Crystal record: Zn2Pb2BiAsSb2 (P1)

Zn2Pb2BiAsSb2 was modelled from ZnSnAsSb (Cc) by replacing Sn by Pb, then replacing 50% of the As by Bi in an ordered pattern.

The DFT code relaxed the cell in r2SCAN, with the DFT code's soft PAW datasets, plane waves to 500 eV, Gaussian smearing of 0.1 eV. A copy was also relaxed with the hybrid HSE06 and PBEsol.

Computing times, on virtual CPUs of a shared AMD EPYC server
Method | k-points | One run
r2SCAN | 7×7×7 | 4.7 min on 2 CPUs
PBEsol | 7×7×7 | 2.9 min on 2 CPUs
r2SCAN+rVV10 | 7×7×7 | 4 min on 2 CPUs
HSE06 | 6×6×6 | 2.4 min on 12 CPUs
One run is the wall time to compute the 8-atom cell from scratch, at fixed geometry with those k-points, plus any analysis of its bands, orbitals and charges, which differs between methods.

HSE06 tends to make a metal's bands too wide and its moments too large, so a GGA is often nearer to measurement. The density of states is a broadened average over interpolated bands, and can be 20% or more from the value at the Fermi level itself.

The crystal is triclinic (P1). Its primitive cell in JSON:
{"lattice_angstrom": [[4.4567, -4.4502, 0.0], [4.4861, 4.4795, -0.0043], [-4.4582, -0.0176, 6.4118]], "species": ["Zn", "Zn", "Bi", "As", "Pb", "Pb", "Sb", "Sb"], "fractional": [[0.862, 0.0954, 0.9742], [0.1708, 0.9033, 0.5271], [0.819, 0.5123, 0.2479], [0.5049, 0.7891, 0.7491], [0.6254, 0.4031, 0.4999], [0.3923, 0.6466, 0.9985], [0.0047, 0.2333, 0.7512], [0.2188, 0.0146, 0.2519]]}

Property | r2SCAN | HSE06 | PBEsol
Formation energy (eV/atom) | −0.015 | −0.005 | 0.104
Volume per atom (Å³) | 31.99 | 32.09 | 31.38
Bulk modulus (GPa) | n/a | n/a | 43
Density of states within 0.4 eV of E_F (states/eV per atom) | 0.16 | 0.08 | 0.22
Shear modulus (GPa) | n/a | n/a | 17
Debye temperature from elasticity (K) | n/a | n/a | 164

It has no band gap in r2SCAN. It has none in HSE06 either.

At 0 K, r2SCAN finds no imaginary vibration at the zone centre. Its r2SCAN energy of mixing from ZnPbAsSb and ZnPbBiSb in the Cc structure is +5 meV/atom.